Computed properties of Ge2Si2C (Imm2)

The starting structure is that of Si (Fd-3m), with 2/5 of the Si replaced by Ge and 1/5 of the Si replaced by C in one ordered arrangement.

Structure relaxed by r2SCAN in our DFT code. Relaxed separately: PBEsol (our DFT code) and the machine-learned potential SevenNet-l3i5.

Computing times, on virtual CPUs of a shared AMD EPYC server
Method | k-points | One run
r2SCAN (our DFT code) | 9×9×9 | 95 s on 2 CPUs
r2SCAN (VASP) | 9×9×9 | not given
PBEsol (our DFT code) | 9×9×9 | 2.3 min on 1 CPU
r2SCAN+rVV10 (our DFT code) | 9×9×9 | 2.9 min on 4 CPUs
OFR2 (VASP) | 9×9×9 | not given
HSE06 (our DFT code) | 9×9×9 | 1.8 min on 16 CPUs
SevenNet-l3i5 | n/a | under 1 s on 1 CPU
One run is the wall time to compute the 10-atom cell from scratch, at fixed geometry with those k-points, plus any analysis of its bands, orbitals and charges, which differs between methods.

The formation energy's elemental references include diamond-cubic C. The hardness isn't simulated, but is estimated as 0.151 times the shear modulus, by Teter's empirical rule. In tests on known covalent crystals, that was typically within 20% of the measured hardness, and at times 50% off. It leaves out the hardening of real samples by alloying, dopants and other defects. The density of states is a broadened average over interpolated bands, and can be 20% or more from the value at the Fermi level itself.

The crystal is orthorhombic (Imm2). Its primitive cell in extended XYZ format, in Å:
10
Lattice="0 -3.6022 0 -3.6335 0 0 1.8167 -1.8011 -12.9646" pbc="T T T"
C 0 -1.801 -6.72
C -1.817 -1.801 -10.206
Si 0 -3.602 -2.633
Si 0 -3.602 -7.67
Si 0 -1.801 -1.202
Si 0 -3.602 -12.767
Ge -1.817 -3.602 -4.076
Ge -1.817 -1.801 -5.622
Ge -1.817 -3.602 -9.134
Ge 0 -1.801 -11.276

At 0 K, PBEsol finds no imaginary vibration at the zone centre. In r2SCAN it is unstable against its elements.

Property | r2SCAN | PBEsol | SevenNet-l3i5
Formation energy (eV/atom) | 0.386 | 0.384 | 0.303
Volume per atom (Å³) | 16.97 | 16.86 | 17.39
Bulk modulus (GPa) | n/a | 106 | 101
Vickers hardness estimate (GPa) | n/a | 9.7 | 5.8
Density of states at E_F (states/eV per atom) | 0.07 | 0.13 | n/a
Shear modulus (GPa) | n/a | 64 | 38

It has no band gap in r2SCAN, and the states at the Fermi level are mainly Ge p and Si p. It has none in HSE06 either.